Relaxed structures: Ta2WV3C6

One point defect at a time was put into Ta2WV3C6: V vacancy (site 1 of 2); Ta-on-V antisite (site 2 of 2); Ta vacancy. The perfect cell has 24 atoms. Its lattice was held, and the atoms relaxed.

Ta2WV3C6 (C2/m), relaxed in r2SCAN:
{"group": "C2/m", "cell": {"a": 15.797, "b": 3.049, "c": 5.239, "beta": 109.02}, "sites": [["C", "4i", 0.0807, 0.5, 0.9231], ["C", "4i", 0.0831, 0, 0.4068], ["C", "4i", 0.2488, 0, 0.2593], ["Ta", "4i", 0.1658, 0, 0.8321], ["V", "2a", 0, 0, 0], ["V", "4i", 0.1656, 0.5, 0.3322], ["W", "2d", 0, 0.5, 0.5]]}

Ta2WV3C6 (C2/m), relaxed in PBEsol:
{"group": "C2/m", "cell": {"a": 15.705, "b": 3.032, "c": 5.206, "beta": 108.99}, "sites": [["C", "4i", 0.0806, 0.5, 0.9242], ["C", "4i", 0.0832, 0, 0.4057], ["C", "4i", 0.2485, 0, 0.2608], ["Ta", "4i", 0.1659, 0, 0.8322], ["V", "2a", 0, 0, 0], ["V", "4i", 0.1655, 0.5, 0.3318], ["W", "2d", 0, 0.5, 0.5]]}

Ta2WV3C6 (C2/m), relaxed in r2SCAN+SOC:
{"group": "C2/m", "cell": {"a": 15.795, "b": 3.048, "c": 5.239, "beta": 109.03}, "sites": [["C", "4i", 0.0808, 0.5, 0.923], ["C", "4i", 0.0831, 0, 0.4069], ["C", "4i", 0.2488, 0, 0.2592], ["Ta", "4i", 0.1658, 0, 0.8321], ["V", "2a", 0, 0, 0], ["V", "4i", 0.1656, 0.5, 0.3322], ["W", "2d", 0, 0.5, 0.5]]}

A neutral V vacancy (site 1 of 2) in Ta2WV3C6 (C2/m), 24-atom cell, relaxed in r2SCAN:
23
Lattice="-1.7022 -3.0491 4.9549 1.7022 -3.0491 -4.9549 7.8987 1.5246 -0.0077" pbc="T T T"
Ta 6.757 -1.528 -4.133
C 5.179 -3.038 -3.678
C 2.316 -3.048 -2.922
W 0.851 -1.525 -2.477
C 7.284 -1.524 -2.011
V 5.929 -3.079 -1.582
V 5.838 0.033 -1.601
C 4.417 -1.512 -1.288
Ta 2.977 -3.057 -0.843
C 1.427 -4.541 -0.396
C 1.419 -1.552 -0.399
V 0 -3.049 0
C 6.479 -3.021 0.392
C 6.471 -0.032 0.388
Ta 4.921 -1.517 0.835
C 3.482 -3.061 1.28
V 2.061 -4.607 1.593
V 1.97 -1.495 1.575
C 0.615 -3.05 2.003
W -0.851 -1.525 2.477
C 5.583 -1.526 2.915
C 2.72 -1.536 3.67
Ta 1.141 -3.046 4.126

A neutral V vacancy (site 1 of 2) in Ta2WV3C6 (C2/m), 24-atom cell, relaxed in PBEsol:
23
Lattice="-1.6905 -3.032 4.9235 1.6905 -3.032 -4.9235 7.8523 1.516 -0.005" pbc="T T T"
Ta 6.708 -1.518 -4.11
C 5.148 -3.024 -3.644
V 3.735 -1.551 -3.325
C 2.302 -3.03 -2.917
W 0.845 -1.516 -2.462
C 7.235 -1.514 -1.994
V 5.873 -3.062 -1.589
C 4.393 -1.508 -1.286
Ta 2.945 -3.038 -0.828
C 1.401 -4.526 -0.383
C 1.397 -1.535 -0.387
V 0 -3.032 0
C 6.456 -3.013 0.382
C 6.452 -0.022 0.378
Ta 4.908 -1.51 0.823
C 3.459 -3.04 1.281
V 1.979 -1.486 1.584
C 0.618 -3.034 1.989
W -0.845 -1.516 2.462
C 5.55 -1.518 2.912
V 4.117 -2.997 3.32
C 2.705 -1.524 3.639
Ta 1.145 -3.03 4.105

A neutral V vacancy (site 1 of 2) in Ta2WV3C6 (C2/m), 24-atom cell, relaxed in r2SCAN+SOC:
23
Lattice="-1.7027 -3.0479 4.9542 1.7027 -3.0479 -4.9542 7.8976 1.524 -0.0088" pbc="T T T"
Ta 6.75 -1.528 -4.125
C 5.176 -3.036 -3.682
C 2.314 -3.048 -2.927
W 0.851 -1.524 -2.477
C 7.283 -1.524 -2.008
V 5.936 -3.075 -1.564
V 5.843 0.027 -1.578
C 4.421 -1.511 -1.285
Ta 2.984 -3.054 -0.856
C 1.43 -4.54 -0.397
C 1.422 -1.551 -0.402
V 0 -3.048 0
C 6.475 -3.021 0.393
C 6.467 -0.032 0.388
Ta 4.913 -1.518 0.847
C 3.476 -3.06 1.276
V 2.055 -4.599 1.569
V 1.962 -1.497 1.556
C 0.614 -3.048 1.999
W -0.851 -1.524 2.477
C 5.583 -1.524 2.918
C 2.722 -1.536 3.673
Ta 1.148 -3.044 4.116

A neutral Ta-on-V antisite (site 2 of 2) in Ta2WV3C6 (C2/m), 24-atom cell, relaxed in r2SCAN:
24
Lattice="-1.7022 -3.0491 4.9549 1.7022 -3.0491 -4.9549 7.8987 1.5246 -0.0077" pbc="T T T"
C 5.171 -3.047 -3.708
C 2.336 -3.047 -2.941
C 7.339 -1.499 -2.035
Ta 5.881 -3.055 -1.645
C 4.383 -1.502 -1.284
Ta 2.886 -3.041 -0.838
C 1.386 -4.57 -0.4
C 1.409 -1.53 -0.372
V -0.001 -0.074 0.048
V 0.003 -2.999 0.062
C 6.472 0.003 0.349
C 6.518 -3.055 0.412
Ta 4.986 -4.569 0.823
Ta 5.014 -1.513 0.815
C 3.494 -3.052 1.275
V 1.976 -4.532 1.655
V 2.076 -1.583 1.657
C 0.649 -3.059 2.014
W -0.755 -1.553 2.4
W 7.009 -3.01 2.458
C 5.61 -1.545 2.927
V 4.082 -3.035 3.306
C 2.671 -1.541 3.677
Ta 1.184 -3.052 4.124

A neutral Ta-on-V antisite (site 2 of 2) in Ta2WV3C6 (C2/m), 24-atom cell, relaxed in PBEsol:
24
Lattice="-1.6905 -3.032 4.9235 1.6905 -3.032 -4.9235 7.8523 1.516 -0.005" pbc="T T T"
Ta 6.652 -1.515 -4.103
C 5.128 -3.028 -3.681
C 2.323 -3.03 -2.928
C 7.292 -1.49 -2.011
Ta 5.834 -3.036 -1.634
C 4.359 -1.49 -1.28
Ta 2.866 -3.027 -0.828
C 1.369 -4.544 -0.39
C 1.398 -1.521 -0.362
V -0.004 -2.98 0.045
V 0.006 -0.063 0.034
C 6.44 0.002 0.348
C 6.488 -3.035 0.413
Ta 4.97 -1.51 0.814
C 3.469 -3.036 1.278
V 1.993 -4.517 1.643
V 2.051 -1.556 1.632
C 0.646 -3.039 1.992
W -0.774 -1.541 2.395
W 6.99 -3.001 2.459
C 5.576 -1.54 2.916
V 4.085 -3.021 3.298
C 2.658 -1.538 3.647
Ta 1.18 -3.036 4.096

A neutral Ta-on-V antisite (site 2 of 2) in Ta2WV3C6 (C2/m), 24-atom cell, relaxed in r2SCAN+SOC:
24
Lattice="-1.7027 -3.0479 4.9542 1.7027 -3.0479 -4.9542 7.8976 1.524 -0.0088" pbc="T T T"
C 5.174 -3.047 -3.709
C 2.342 -3.046 -2.938
C 7.343 -1.496 -2.039
Ta 5.879 -3.055 -1.644
C 4.382 -1.502 -1.285
Ta 2.886 -3.038 -0.842
C 1.386 -4.567 -0.399
C 1.404 -1.529 -0.376
V -0.004 -3.008 0.077
V -0.005 -0.065 0.072
C 6.472 0.002 0.343
C 6.514 -3.054 0.4
Ta 4.989 -4.567 0.817
Ta 5.015 -1.513 0.81
C 3.493 -3.05 1.273
V 1.978 -4.53 1.662
V 2.062 -1.583 1.672
C 0.653 -3.054 2.017
W 7.023 -3.004 2.43
W -0.759 -1.553 2.397
C 5.612 -1.548 2.925
V 4.073 -3.038 3.305
C 2.671 -1.54 3.677
Ta 1.182 -3.048 4.122

A neutral Ta vacancy in Ta2WV3C6 (C2/m), 24-atom cell, relaxed in r2SCAN:
23
Lattice="-1.7022 -3.0491 4.9549 1.7022 -3.0491 -4.9549 7.8987 1.5246 -0.0077" pbc="T T T"
C 5.16 -3.059 -3.668
V 3.924 -1.527 -3.293
C 2.342 -3.057 -2.94
W 8.73 -0.157 -2.554
C 7.266 -1.523 -2.024
V 5.96 -2.943 -1.574
C 4.431 -1.51 -1.28
Ta 2.999 -3.098 -0.785
C 1.431 -4.571 -0.375
C 1.403 -1.553 -0.402
V 0.125 -3.091 0.044
V 7.806 1.502 -0.008
C 6.487 -3.048 0.376
C 6.472 0.012 0.382
Ta 4.946 -1.494 0.861
C 3.482 -3.037 1.298
V 1.922 -1.488 1.606
C 0.601 -3.062 2.008
W 6.977 0.044 2.359
C 5.573 -1.516 2.934
V 4.069 -2.974 3.326
C 2.706 -1.55 3.629
Ta 1.175 -3.039 4.111

A neutral Ta vacancy in Ta2WV3C6 (C2/m), 24-atom cell, relaxed in PBEsol:
23
Lattice="-1.6905 -3.032 4.9235 1.6905 -3.032 -4.9235 7.8523 1.516 -0.005" pbc="T T T"
C 5.142 -3.038 -3.636
V 3.856 -1.522 -3.281
C 2.322 -3.031 -2.925
W 8.622 -2.964 -2.541
W 8.687 -0.081 -2.513
C 7.21 -1.511 -2.028
V 5.844 -2.992 -1.603
V 5.827 -0.022 -1.606
C 4.41 -1.511 -1.276
Ta 2.962 -3.067 -0.788
C 1.407 -4.543 -0.374
C 1.395 -1.526 -0.389
V 7.777 -4.551 0.005
V 0.08 -3.047 0.034
C 6.446 -3.039 0.374
C 6.431 0.014 0.375
Ta 4.934 -1.511 0.848
C 3.456 -3.029 1.296
V 1.94 -1.494 1.6
C 0.605 -3.033 1.993
C 5.542 -1.515 2.926
C 2.707 -1.523 3.602
Ta 1.206 -3.006 4.096

A neutral Ta vacancy in Ta2WV3C6 (C2/m), 24-atom cell, relaxed in r2SCAN+SOC:
23
Lattice="-1.7027 -3.0479 4.9542 1.7027 -3.0479 -4.9542 7.8976 1.524 -0.0088" pbc="T T T"
C 5.16 -3.058 -3.669
V 3.925 -1.527 -3.293
C 2.343 -3.056 -2.939
W 8.729 -0.159 -2.555
C 7.266 -1.522 -2.024
V 5.96 -2.942 -1.575
C 4.43 -1.509 -1.28
Ta 2.999 -3.096 -0.785
C 1.431 -4.569 -0.376
C 1.404 -1.552 -0.402
V 0.126 -3.089 0.045
V 7.804 1.501 -0.009
C 6.486 -3.047 0.375
C 6.471 0.012 0.381
Ta 4.947 -1.493 0.859
C 3.483 -3.036 1.297
V 1.922 -1.486 1.606
C 0.599 -3.061 2.009
W 6.975 0.045 2.359
C 5.573 -1.515 2.932
V 4.065 -2.971 3.323
C 2.704 -1.55 3.629
Ta 1.173 -3.038 4.11
